ZnLaSn (I4/mmm)

This crystal was modelled from MgLaSn (I4/mmm) by replacing Mg by Zn.

Method
r2SCAN: meta-GGA DFT (our DFT code), gave the structure
PBEsol: plane-wave DFT (our DFT code), relaxed for itself

Computing times, on virtual CPUs of a shared AMD EPYC server
Method | k-points | One run
r2SCAN (our DFT code) | 8×8×8 | 49 s on 1 CPU
PBEsol (our DFT code) | 8×8×8 | 38 s on 1 CPU
MS-PBEl (VASP) | 8×8×8 | not given
SCAN (VASP) | 8×8×8 | not given
HSE06 (our DFT code) | 7×7×7 | 57 s on 6 CPUs
HISS (our DFT code) | 7×7×7 | 49 s on 6 CPUs
One run is the wall time to compute the 6-atom cell from scratch, at fixed geometry with those k-points, plus any analysis of its bands, orbitals and charges, which differs between methods.

The plasma energy is the unscreened one, from the bands' slopes on the Fermi surface, which was sampled on a fine grid of its own, and not on the k-mesh. It is not the plasmon's energy, which is shifted by transitions between bands. Among metals that have been measured, Drude fits to optical data mostly come within 10% of such values for simple and noble metals. They are up to about 40% lower for transition metals and their compounds, and lower still for strongly correlated ones. The mean over directions is a root mean square. The resistivity is only the part that phonons cause in a perfect, ordered crystal, by the Boltzmann equation with harmonic phonons and no thermal expansion. In tests, half of 74 compounds measured 1.1 to 2 times r2SCAN's value, or 1.2 to 2.1 times PBEsol's, in part from their defects. A quarter measured more, carbides often several times as much, and a few about a third less than was computed. The mean over directions is the inverse of the mean conductivity, and is near a polycrystal's value.

Structure
{"space_group": "I4/mmm (No. 139)", "abc_angstrom": [4.499, 4.499, 15.682], "angles": [90, 90, 90], "sites": [["Zn", "4c", 0, 0.5, 0], ["Sn", "4e", 0, 0, 0.3749], ["La", "4e", 0, 0, 0.1566]]}

Stability
At 0 K, PBEsol finds no imaginary vibration in a supercell of 162 atoms, though the machine-learned potential SevenNet-0 finds a vibration that is very soft or unstable.

Properties
Formation energy (eV/atom): r2SCAN gives −0.570, PBEsol gives −0.535
Volume per atom (Å³): r2SCAN gives 26.46, PBEsol gives 25.36
Resistivity from phonons at 300 K (mean over directions), in μΩ cm: PBEsol gives 95.4
Drude plasma energy (mean over directions), in eV: r2SCAN gives 2.87, PBEsol gives 2.98

It has no band gap in r2SCAN, and the states at the Fermi level are mainly La d and Sn p. It has none in HSE06 or HISS either.